Computed properties of Cu2GaSi (Fm-3m)

Cu2GaSi was modelled from Ru2GaSi (Fm-3m) by replacing Ru by Cu.

Method
PBE: plane-wave DFT (GPAW), gave the structure
PET-OMAD-S: machine-learned potential, relaxed for itself

Computing times, on virtual CPUs of a shared server
Method | k-points | One run
PBE (GPAW) | 12×12×12 | 60 s on 2 CPUs
revTPSS (VASP) | 12×12×12 | not given
PET-OMAD-S | n/a | under 1 s on 1 CPU
One run is the wall time to compute the 4-atom cell from scratch, at fixed geometry with those k-points, plus any analysis of its bands, orbitals and charges, which differs between methods.

A machine-learned potential finds that this structure, once disturbed, distorts and gains at least 115 meV per atom. The density of states is a broadened average over interpolated bands, and can be 20% or more from the value at the Fermi level itself. The Fermi velocity is from interpolated bands, which at times puts it 10 to 20% too low.

Structure
The crystal is cubic (Fm-3m). Its primitive cell in JSON:
{"lattice_angstrom": [[0.0, 3.0467, 3.0467], [3.0467, 0.0, 3.0467], [3.0467, 3.0467, 0.0]], "species": ["Si", "Ga", "Cu", "Cu"], "fractional": [[0.0, 0.0, 0.0], [0.5, 0.5, 0.5], [0.75, 0.75, 0.75], [0.25, 0.25, 0.25]]}

Properties
Formation energy (eV/atom): PBE gives 0.172, PET-OMAD-S gives 0.103
Volume per atom (Å³): PBE gives 14.14, PET-OMAD-S gives 13.25
Density of states at E_F (states/eV per atom): PBE gives 0.46
Highest phonon at Γ (cm⁻¹): PBE gives 147, PET-OMAD-S gives 158
Mean Fermi velocity (10⁵ m/s): PBE gives 9.5

It has no band gap in PBE.

Stability
At 0 K, PBE finds it unstable against strain, though local-orbital PBE in the program SIESTA finds no imaginary vibration at the zone centre. In PBE it is unstable against its elements.